Relaxed structures: La2OS2

Films of La2OS2 with (010) faces were cut to different thicknesses. Each has the bulk's composition, and bare surfaces. Indices refer to the conventional cell of the ordered crystal (Cmc21). The in-plane lattice was held at the bulk's, and all atoms relaxed.

La2OS2 (Cmc21), relaxed in PBEsol:
{"group": "Cmc2_1", "cell": {"a": 4.066, "b": 15.287, "c": 7.156}, "sites": [["La", "4a", 0, 0.0557, 0.9984], ["La", "4a", 0, 0.3375, 0.904], ["O", "4a", 0, 0.0948, 0.3362], ["S", "4a", 0, 0.2984, 0.5128], ["S", "4a", 0, 0.4618, 0.1995]]}

La2OS2 (Cmc21), relaxed in r2SCAN:
{"group": "Cmc2_1", "cell": {"a": 4.095, "b": 15.522, "c": 7.29}, "sites": [["La", "4a", 0, 0.0553, 0.9997], ["La", "4a", 0, 0.3374, 0.9027], ["O", "4a", 0, 0.0949, 0.3347], ["S", "4a", 0, 0.2981, 0.5161], ["S", "4a", 0, 0.4601, 0.1975]]}

The (010) surface of La2OS2 (Cmc21), 7.6 Å film, relaxed in HSE06:
10
Lattice="7.2827 0 0 0 4.0774 0 0 0 19.1666" pbc="T T F"
S 0.196 0 6.535
La 2.841 0 7.249
O 2.503 2.039 8.06
La 7.224 2.039 8.551
S 5.085 0 9.069
S 1.444 0 10.098
La 3.583 2.039 10.616
O 6.144 2.039 11.107
La 6.482 0 11.918
S 3.837 0 12.632

The (010) surface of La2OS2 (Cmc21), 7.6 Å film, relaxed in PBEsol:
10
Lattice="7.1561 0 0 0 4.0661 0 0 0 19.1666" pbc="T T F"
S 0.174 0 6.568
La 2.809 0 7.267
O 2.465 2.033 8.087
La 7.087 2.033 8.567
S 5.003 0 9.101
S 1.424 0 10.065
La 3.509 2.033 10.6
O 6.043 2.033 11.08
La 6.387 0 11.899
S 3.752 0 12.598

The (010) surface of La2OS2 (Cmc21), 7.6 Å film, relaxed in r2SCAN:
10
Lattice="7.2898 0 0 0 4.0944 0 0 0 19.1666" pbc="T T F"
S 0.194 0 6.523
La 2.857 0 7.228
O 2.504 2.047 8.043
La 7.228 2.047 8.541
S 5.084 0 9.073
S 1.439 0 10.093
La 3.583 2.047 10.626
O 6.149 2.047 11.124
La 6.502 0 11.939
S 3.839 0 12.644

The (010) surface of La2OS2 (Cmc21), 15.3 Å film, relaxed in HSE06:
20
Lattice="7.2827 0 0 0 4.0774 0 0 0 26.8136" pbc="T T F"
S 0.159 0 6.528
La 2.804 0 7.167
O 2.53 2.039 8.023
La 7.207 2.039 8.57
S 5.052 0 8.945
S 1.476 0 10.074
La 3.66 2.039 10.459
O 6.053 2.039 11.021
La 6.605 0 12.004
S 3.793 0 12.692
S 0.151 2.039 14.121
La 2.963 2.039 14.809
O 2.411 0 15.792
La 0.018 0 16.355
S 5.117 2.039 16.74
S 1.41 2.039 17.868
La 3.566 0 18.244
O 6.172 0 18.791
La 6.446 2.039 19.647
S 3.8 2.039 20.286

The (010) surface of La2OS2 (Cmc21), 15.3 Å film, relaxed in PBEsol:
20
Lattice="7.1561 0 0 0 4.0661 0 0 0 26.8136" pbc="T T F"
S 0.138 0 6.608
La 2.776 0 7.234
O 2.488 2.033 8.093
La 7.075 2.033 8.629
S 4.973 0 9.031
S 1.459 0 10.089
La 3.58 2.033 10.502
O 5.96 2.033 11.045
La 6.503 0 12.023
S 3.704 0 12.705
S 0.126 2.033 14.109
La 2.925 2.033 14.79
O 2.382 0 15.769
La 0.002 0 16.312
S 5.037 2.033 16.725
S 1.395 2.033 17.782
La 3.497 0 18.185
O 6.066 0 18.721
La 6.354 2.033 19.58
S 3.716 2.033 20.206

The (010) surface of La2OS2 (Cmc21), 15.3 Å film, relaxed in r2SCAN:
20
Lattice="7.2898 0 0 0 4.0944 0 0 0 26.8136" pbc="T T F"
S 0.16 0 6.501
La 2.821 0 7.132
O 2.527 2.047 7.991
La 7.214 2.047 8.546
S 5.052 0 8.938
S 1.474 0 10.058
La 3.66 2.047 10.456
O 6.055 2.047 11.015
La 6.618 0 12.002
S 3.796 0 12.698
S 0.151 2.047 14.115
La 2.973 2.047 14.812
O 2.41 0 15.799
La 0.015 0 16.358
S 5.119 2.047 16.756
S 1.407 2.047 17.876
La 3.569 0 18.268
O 6.172 0 18.822
La 6.466 2.047 19.682
S 3.805 2.047 20.313

The (010) surface of La2OS2 (Cmc21), 22.9 Å film, relaxed in HSE06:
30
Lattice="7.2827 0 0 0 4.0774 0 0 0 34.4607" pbc="T T F"
S 0.152 0 6.483
La 2.796 0 7.119
O 2.525 2.039 7.978
La 7.201 2.039 8.528
S 5.045 0 8.896
S 1.463 0 10.031
La 3.653 2.039 10.405
O 6.046 2.039 10.984
La 6.596 0 11.972
S 3.777 0 12.632
S 0.139 2.039 14.099
La 2.942 2.039 14.731
O 2.453 0 15.77
La 0.016 0 16.369
S 5.101 2.039 16.613
S 1.459 2.039 17.848
La 3.657 0 18.092
O 6.094 0 18.691
La 6.584 2.039 19.729
S 3.78 2.039 20.362
S 0.135 0 21.829
La 2.954 0 22.488
O 2.404 2.039 23.476
La 0.012 2.039 24.056
S 5.105 0 24.43
S 1.404 0 25.565
La 3.559 2.039 25.932
O 6.167 2.039 26.483
La 6.437 0 27.342
S 3.794 0 27.978

The (010) surface of La2OS2 (Cmc21), 22.9 Å film, relaxed in PBEsol:
30
Lattice="7.1561 0 0 0 4.0661 0 0 0 34.4607" pbc="T T F"
S 0.13 0 6.608
La 2.767 0 7.23
O 2.48 2.033 8.091
La 7.069 2.033 8.632
S 4.966 0 9.028
S 1.448 0 10.092
La 3.574 2.033 10.495
O 5.954 2.033 11.054
La 6.496 0 12.037
S 3.69 0 12.691
S 0.112 2.033 14.133
La 2.906 2.033 14.762
O 2.418 0 15.79
La 0.002 0 16.368
S 5.024 2.033 16.652
S 1.446 2.033 17.809
La 3.58 0 18.093
O 5.996 0 18.671
La 6.484 2.033 19.699
S 3.691 2.033 20.328
S 0.112 0 21.769
La 2.918 0 22.424
O 2.376 2.033 23.407
La 7.152 2.033 23.966
S 5.026 0 24.369
S 1.388 0 25.433
La 3.491 2.033 25.829
O 6.058 2.033 26.37
La 6.345 0 27.23
S 3.708 0 27.853

The (010) surface of La2OS2 (Cmc21), 22.9 Å film, relaxed in r2SCAN:
30
Lattice="7.2898 0 0 0 4.0944 0 0 0 34.4607" pbc="T T F"
S 0.154 0 6.444
La 2.814 0 7.073
O 2.522 2.047 7.935
La 7.208 2.047 8.491
S 5.046 0 8.877
S 1.462 0 10.002
La 3.653 2.047 10.391
O 6.048 2.047 10.968
La 6.609 0 11.958
S 3.78 0 12.626
S 0.138 2.047 14.08
La 2.951 2.047 14.722
O 2.451 0 15.765
La 0.012 0 16.36
S 5.103 2.047 16.617
S 1.458 2.047 17.843
La 3.657 0 18.101
O 6.096 0 18.695
La 6.596 2.047 19.739
S 3.783 2.047 20.38
S 0.135 0 21.834
La 2.965 0 22.503
O 2.403 2.047 23.493
La 0.008 2.047 24.07
S 5.107 0 24.458
S 1.401 0 25.583
La 3.563 2.047 25.969
O 6.167 2.047 26.526
La 6.459 0 27.388
S 3.799 0 28.017
